Crystal record: Fe8Co4NiPd3 (Pmm2)

Fe8Co4NiPd3 was modelled from Fe2CoNi (Pmma; itself made from CoFe by substitution) by replacing 75% of the Ni by Pd in an ordered pattern.

How was it computed?
The geometry is from PBEsol (VASP, 450 eV cutoff) under symmetry constraints. Values from the machine-learned potential PET-OMat-S follow a separate relaxation.

Computing times, on virtual CPUs of a shared Intel Xeon server
Method | k-points | One run
PBEsol (VASP) | 6×9×3 | 3.4 min on 12 CPUs
PET-OMat-S | n/a | under 1 s on 1 CPU
One run is the wall time to compute the 16-atom cell from scratch, at fixed geometry with those k-points, plus any analysis of its bands, orbitals and charges, which differs between methods.

The density of states is a broadened average over interpolated bands, and can be 20% or more from the value at the Fermi level itself. The spins were started parallel, and another order may lie lower.

Where are the atoms?
The crystal is orthorhombic (Pmm2). Its primitive cell in extended XYZ format, in Å:
16
Lattice="0 5.1368 0 0 0 3.5591 10.255 0 0" pbc="T T T"
Fe 8.922 5.124 0
Fe 1.329 0.088 0
Fe 3.918 0.033 0
Fe 6.343 5.109 0
Fe 8.922 2.581 0
Fe 1.329 2.48 0
Fe 3.918 2.535 0
Fe 6.343 2.596 0
Co 2.594 1.284 1.78
Co 5.112 1.284 1.78
Co 5.151 3.853 1.78
Co 7.622 3.853 1.78
Ni 0.016 1.284 1.78
Pd 7.663 1.284 1.78
Pd 10.236 3.853 1.78
Pd 2.622 3.853 1.78

What is known of its stability?
At 0 K, PET-OMat-S finds it unstable, with imaginary vibration in a supercell of 64 atoms (down to 64i cm⁻¹). In PBEsol it is unstable against its elements.

What does the calculation predict?
Property | PBEsol | PET-OMat-S
Formation energy (eV/atom) | 0.045 | 0.019
Spin moment per atom (μB) | 1.80 | n/a
Volume per atom (Å³) | 11.72 | 12.35
Bulk modulus (GPa) | n/a | 106
Density of states within 0.4 eV of E_F (states/eV per atom) | 1.10 | n/a

It has no band gap in PBEsol, and the states at the Fermi level are mainly Fe d and Co d. The force field EAM disagrees on the bulk modulus, giving 150 GPa.